Computed properties of ZnBAsO5 (P3121)

ZnBAsO5 was modelled from CaBPO5 (P3121) by replacing P by As, then replacing Ca by Zn.

VASP relaxed the cell in HSE06, with PBE PAW potentials (B, O, Zn, As), a 520 eV cutoff, Gaussian smearing of 0.02 eV, 25% exact exchange screened at 0.2 1/Å, and energies, forces and stresses corrected to twice the k-points along each axis by r2SCAN's change. A copy was also relaxed with r2SCAN (VASP) and the machine-learned potential MACE-MPA-0.

Computing times, on virtual CPUs of a shared Intel Xeon server
Method | k-points | One run
HSE06 (VASP) | 2×2×2 | 6 min on 12 CPUs
r2SCAN (VASP) | 4×4×3 | 4.5 min on 6 CPUs
SCAN+rVV10 (VASP) | 4×4×3 | 12 min on 2 CPUs
HSE12s (VASP) | 2×2×2 | 3.2 min on 16 CPUs
MACE-MPA-0 | n/a | 1.6 s on 1 CPU
One run is the wall time to compute the 24-atom cell from scratch, at fixed geometry with those k-points, plus any analysis of its bands, orbitals and charges, which differs between methods. Semilocal runs correct the energies, forces and stresses of HSE06 (VASP) for a coarse k-mesh, and a single run's time leaves them out.

A machine-learned potential finds that this structure, once disturbed, distorts and gains at least 24 meV per atom. The HSE06 k-mesh is coarse, which can put its gap about 0.1 eV off.

The crystal is trigonal, P3121 (No. 152), with a = 6.372 Å, c = 7.056 Å. Its sites are B 3a (0.1025, 0.1025, 0); O 3b (0, 0.9672, 0.167), 6c (0.1604, 0.6624, 0.329), 6c (0.1667, 0.3685, 0.027); As 3b (0, 0.4526, 0.167); Zn 3a (0.4302, 0, 1/3). Zn has 4 O at 1.97 to 2.23 Å; B has 4 O at 1.41 to 1.54 Å; As has 4 O at 1.66 to 1.72 Å.

Property | HSE06 | r2SCAN | MACE-MPA-0
Band gap (eV) | 3.77 | 2.51 | n/a
Formation energy (eV/atom) | −1.646 | −1.728 | −1.672
Volume per atom (Å³) | 10.34 | 10.25 | 10.67
Harmonic-mean electron mass (m_e) | n/a | 0.354 | n/a

In HSE06 the gap is nearly direct; the conduction edge is mainly Zn s and O s.

At 0 K, MACE-MPA-0 finds it unstable, with imaginary vibration at the zone centre (down to 80i cm⁻¹).